Crystal record: GeCO4 (I-4)

GeCO4 was built from SiO2 (I-42d) by making a 1 + 1 superlattice of Si and Ge (001) planes, then replacing Si by C.

Method
Structure relaxed by HSE06 in the program VASP. Also run on that structure: G0W0@HSE06 (VASP). Relaxed separately: r2SCAN (VASP).

Computing times, on virtual CPUs of a shared Intel Xeon server
Method | k-points | One run
HSE06 (VASP) | 3×3×3 | 3.5 min on 1 CPU
r2SCAN (VASP) | 7×7×7 | 1.8 min on 1 CPU
mBJ (VASP) | 7×7×7 | 1.8 min on 1 CPU
CAM-B3LYP (VASP) | 4×4×4 | 3.6 min on 4 CPUs
G0W0@HSE06 (VASP) | 3×3×3 | 5.7 min on 4 CPUs
QSGW (VASP) | 3×3×3 | 10 min on 8 CPUs
RPA@r2SCAN (VASP) | n/a | 23 min on 8 CPUs
G0W0+BSE (VASP) | 5×5×5 | 3.3 min on 16 CPUs
One run is the wall time to compute the 6-atom cell from scratch, at fixed geometry with those k-points, plus any analysis of its bands, orbitals and charges, which differs between methods. Semilocal runs correct the energies, forces and stresses of HSE06 (VASP) for a coarse k-mesh, and a single run's time leaves them out. The time of a method with +BSE in its name includes its semilocal bands and screening, but not the run whose gap it borrows. The RPA's time for a cell covers about twenty starts of its program, on the primitive cell and several k-meshes, which count as one run.

The G0W0@HSE06 k-mesh misses a band edge, which was reached by a step of 0.15 eV along the r2SCAN bands. The formation energy's elemental references include diamond-cubic C. Optical values are for the mean permittivity over polarisations, from direct transitions, broadened by 0.1 eV or more, and lack excitons, local fields and phonons. They have a k-mesh of their own (12×12×12), which can leave them a few per cent off. For G0W0@HSE06 they come from the transitions of r2SCAN, all moved by the difference between the direct gaps, which can jump by a few tenths of an eV where that gap changes its k-point or its bands. For HSE06 they come from its own bands, often on a coarser mesh. The onset of absorption is not the band gap. In tests on known crystals, it was typically 23% too low in PBEsol and 8% too low in r2SCAN, but 9% too high with the hybrid HSE06. In tests on transparent crystals, the index at 589 nm was typically 11% too high in PBEsol and 6% too high in r2SCAN, and 3 or 4% off with the hybrid HSE06. The HSE06 k-mesh is coarse, which can put its gap about 0.1 eV off.

Structure
The crystal is tetragonal, I-4 (No. 82), with a = 4.476 Å, c = 6.660 Å. Its sites are O 8g (0.204, 0.158, 0.114); Ge 2d (1/2, 0, 1/4); C 2a (0, 0, 0). Ge has 4 O at 1.75 Å; C has 4 O at 1.38 Å.

Properties
Property | Method and value
Band gap (eV) | HSE06 gives 6.93, G0W0@HSE06 gives 8.58, r2SCAN gives 5.34
Formation energy (eV/atom) | HSE06 gives −1.378, r2SCAN gives −1.404
Volume per atom (Å³) | HSE06 gives 11.12, r2SCAN gives 10.99
Onset of strong absorption (10 per μm), in eV | HSE06 gives 7.85, G0W0@HSE06 gives 9.42, r2SCAN gives 6.31
Reflectance at 589 nm (%) | HSE06 gives 5.7, G0W0@HSE06 gives 5.4, r2SCAN gives 7.4
Refractive index at 589 nm | HSE06 gives 1.63, G0W0@HSE06 gives 1.60, r2SCAN gives 1.74

In HSE06 the gap is indirect; the conduction edge is mainly O s, Ge s and O p. QSGW tends to overestimate gaps. The self-consistent QSGW in the program VASP gives a band gap of 9.34 eV. Excitons were added by the Bethe-Salpeter equation (G0W0+BSE, in VASP), on PBEsol bands moved rigidly to the gap of G0W0@HSE06. In tests, such excitons' binding energies lay up to 35% above those of published calculations. The ions are held still. In a polar crystal their screening weakens the real binding, at times severalfold if it is well under 1 eV. The equation's k-mesh and limited bands can put its refractive index 5% off, or 10% near the absorption edge. Too narrow a borrowed gap puts the excitons too low by as much, and an index too high. In G0W0+BSE, the lowest direct exciton's binding energy is 1.64 eV, the lowest bright exciton's energy is 7.54 eV, the onset of strong absorption is 7.42 eV and the mean refractive index at 589 nm is 1.71. The binding energy counts from the smallest direct gap, and that exciton is bright.

Stability
At 0 K, PBEsol in the program VASP finds no imaginary vibration at the zone centre. The RPA's numerical error is about 5 meV per atom in a crystal with a clear gap and 15 in one without, or at times three times that, so it doesn't resolve smaller differences. In RPA@r2SCAN (VASP), at the HSE06 geometry, this crystal's formation energy from the elements is −1.396 eV/atom.